NbReSn2S8 (Pmm2)

NbReSn2S8 was derived from NbMoSn2S8 (Pmm2; itself made from MoS2 by substitution) by replacing Mo by Re.

We optimised the atoms and lattice with plane-wave PBE+D3(BJ) in VASP, keeping the symmetry. We then ran MS2 (GPAW) on the result.

Computing times, on virtual CPUs of a shared server
Method | k-points | One run
PBE+D3(BJ) (VASP) | 9×3×5 | not given
MS2 (GPAW) | 9×3×5 | 3.3 min on 8 CPUs
One run is the wall time to compute the 12-atom cell from scratch, at fixed geometry with those k-points, plus any analysis of its bands, orbitals and charges, which differs between methods.

The density of states is a broadened average over interpolated bands, and can be 20% or more from the value at the Fermi level itself. The formation energy's elemental references include the S8 molecule.

The crystal is orthorhombic (Pmm2). Its primitive cell in POSCAR format:
NbReSn2S8
1.0
3.3774 0 0
0 11.627 0
0 0 6.193
S Nb Re Sn
8 1 1 2
Direct
0.5 0.3654 0.8719
0 0.1368 0.6388
0.5 0.6346 0.8719
0 0.8632 0.6388
0 0.373 0.3022
0.5 0.1343 0.1894
0 0.627 0.3022
0.5 0.8657 0.1894
0 0 0.3337
0.5 0.5 0.1609
0.5 0 0.8337
0 0.5 0.667

Method | Formation energy (eV/atom) | Volume per atom (Å³) | Density of states within 0.4 eV of E_F (states/eV per atom)
PBE+D3(BJ) | −0.464 | 20.27 | 0.35
MS2 | n/a | n/a | 0.30

It has no band gap in PBE+D3(BJ), and the states at the Fermi level are mainly Nb d and S p.